ScClI2 (C2/m)

The starting structure is a calculated one, made by putting other elements into a structure from the Materials Project or the Crystallography Open Database and relaxing it with the learned potential PET-OMat.

Method
Structure relaxed by r2SCAN+D3(BJ) in our DFT code. Relaxed separately: the hybrid HSE06+D3 (VASP) and rVV10 (Quantum ESPRESSO).

Computing times, on virtual CPUs of a shared Intel Xeon server
Method | k-points | One run
r2SCAN+D3(BJ) (our DFT code) | 5×5×4 | 2.4 min on 2 CPUs
rVV10 (Quantum ESPRESSO) | 5×5×4 | not given
GLLB-SC (GPAW) | 5×5×4 | not given
HSE06+D3 (VASP) | 3×3×3 | not given
HISS (our DFT code) | 3×3×2 | 2.4 min on 1 CPU
One run is the wall time to compute the 8-atom cell from scratch, at fixed geometry with those k-points, plus any analysis of its bands, orbitals and charges, which differs between methods. Semilocal runs correct the energies, forces and stresses of HSE06+D3 (VASP) for a coarse k-mesh, and a single run's time leaves them out.

Spin-orbit coupling is left out of the properties listed below, though the crystal holds I. The formation energy's elemental references include the I2 molecule. HSE06+D3 (VASP): In tests on layered crystals, this functional mostly had a layer's own lattice within 1%, but put the layers 2 to 3% too far apart.

Structure
The crystal is monoclinic (C2/m). Its primitive cell in POSCAR format:
ScClI2
1.0
3.5745 -5.8581 0.0068
3.5745 5.8581 0.0068
-2.2519 0 6.8375
Cl Sc I
2 2 4
Direct
0.1919 0.1919 0.2043
0.8081 0.8081 0.7957
0.8411 0.1589 0
0.1589 0.8411 0
0.0765 0.4208 0.7544
0.9235 0.5792 0.2456
0.5792 0.9235 0.2456
0.4208 0.0765 0.7544

Sc has 2 Cl at 2.50 and 4 I at 2.88 Å.

Properties
Property | Method and value
Band gap (eV) | r2SCAN+D3(BJ) gives 2.34, HSE06+D3 gives 3.28, rVV10 gives 1.81
Formation energy (eV/atom) | r2SCAN+D3(BJ) gives −1.969, rVV10 gives −1.870
Volume per atom (Å³) | r2SCAN+D3(BJ) gives 35.82, HSE06+D3 gives 37.35, rVV10 gives 35.37
Harmonic-mean hole mass (m_e) | r2SCAN+D3(BJ) gives 0.84

In r2SCAN+D3(BJ) the gap is direct; the valence edge is mainly I p; the conduction edge is mainly Sc d.

Stability
At 0 K, rVV10 in our DFT code finds no imaginary vibration at the zone centre.